Relaxed structures: CuInO2

Biaxial strain was applied to CuInO2 in the (0001) plane. Positive strain is tensile. The atoms and the rest of the lattice relaxed, so that the only stress is the imposed one.

CuInO2 (P63/mmc), -1.2% biaxial strain in the (0001) plane, relaxed in PBEsol (GPAW) (doubtful):
{"group": "P6_3/mmc", "cell": {"a": 3.26, "c": 11.669}, "sites": [["Cu", "2c", "1/3", "2/3", 0.25], ["In", "2a", 0, 0, 0], ["O", "4f", "1/3", "2/3", 0.0924]]}

CuInO2 (P63/mmc), -2.4% biaxial strain in the (0001) plane, relaxed in PBEsol (GPAW) (doubtful):
{"group": "P6_3/mmc", "cell": {"a": 3.22, "c": 11.759}, "sites": [["Cu", "2c", "1/3", "2/3", 0.25], ["In", "2a", 0, 0, 0], ["O", "4f", "1/3", "2/3", 0.0934]]}

CuInO2 (P63/mmc), -3.6% biaxial strain in the (0001) plane, relaxed in PBEsol (GPAW) (doubtful):
{"group": "P6_3/mmc", "cell": {"a": 3.181, "c": 11.85}, "sites": [["Cu", "2c", "1/3", "2/3", 0.25], ["In", "2a", 0, 0, 0], ["O", "4f", "1/3", "2/3", 0.0945]]}

CuInO2 (P63/mmc), -3.6% biaxial strain in the (0001) plane, other dimensions held, relaxed in PBEsol (GPAW):
{"group": "P6_3/mmc", "cell": {"a": 3.181, "c": 11.58}, "sites": [["Cu", "2c", "1/3", "2/3", 0.25], ["In", "2a", 0, 0, 0], ["O", "4f", "1/3", "2/3", 0.0935]]}
